Cd2MgHg2ZnS6 (Cm)

Cd2MgHg2ZnS6 was built from Cd2Hg3ZnS6 (Cm; itself made from CdS by substitution) by replacing 33.3% of the Hg by Mg in an ordered pattern.

Structure relaxed by HSE06 in our DFT code. Relaxed separately: r2SCAN (our DFT code) and the machine-learned potential SevenNet-0.

Computing times, on virtual CPUs of a shared AMD EPYC server
Method | k-points | One run
HSE06 (our DFT code) | 4×4×2 | 1.7 min on 2 CPUs
r2SCAN (our DFT code) | 6×6×3 | 2.6 min on 1 CPU
r2SCAN+D4 (our DFT code) | 6×6×3 | 60 s on 1 CPU
LC-ωPBE (VASP) | 3×3×2 | not given
SevenNet-0 | n/a | under 1 s on 1 CPU
One run is the wall time to compute the 12-atom cell from scratch, at fixed geometry with those k-points, plus any analysis of its bands, orbitals and charges, which differs between methods. Semilocal runs correct the energies, forces and stresses of HSE06 (our DFT code) for a coarse k-mesh, and a single run's time leaves them out.

Spin-orbit coupling is left out of the properties listed below, though the crystal holds Hg. The formation energy's elemental references include the S8 molecule. The HSE06 k-mesh is coarse, which can put its gap about 0.05 eV off.

Band gap (eV): HSE06 gives 1.84, r2SCAN gives 1.25
Formation energy (eV/atom): HSE06 gives −0.759, r2SCAN gives −0.782, SevenNet-0 gives −0.610
Volume per atom (Å³): HSE06 gives 24.17, r2SCAN gives 24.07, SevenNet-0 gives 24.94
Bulk modulus (GPa): SevenNet-0 gives 52
Harmonic-mean electron mass (m_e): r2SCAN gives 0.151

In HSE06 the gap is direct. LC-ωPBE typically makes a semiconductor's gap 4.5 eV too wide. The hybrid LC-ωPBE in the program VASP disagrees on the band gap, giving 6.85 eV.

At 0 K, HSE06 finds no imaginary vibration at the zone centre.

data_Cd2MgHg2ZnS6
_symmetry_space_group_name_H-M 'Cm'
_symmetry_Int_Tables_number 8
_cell_length_a 15.124
_cell_length_b 4.091
_cell_length_c 9.721
_cell_angle_alpha 90
_cell_angle_beta 105.27
_cell_angle_gamma 90
loop_
_atom_site_label
_atom_site_fract_x
_atom_site_fract_y
_atom_site_fract_z
S1 0.4063 0 0.9365
S2 0.6751 0 0.9924
S3 0.0632 0 0.2618
S4 0.3609 0 0.3258
S5 0.7355 0 0.5959
S6 0.0112 0 0.6352
Zn1 0.9474 0 0.3866
Cd1 0.2777 0 0.06
Cd2 0.6086 0 0.7222
Mg1 0.5529 0 0.1177
Hg1 0.2244 0 0.4363
Hg2 0.8907 0 0.7755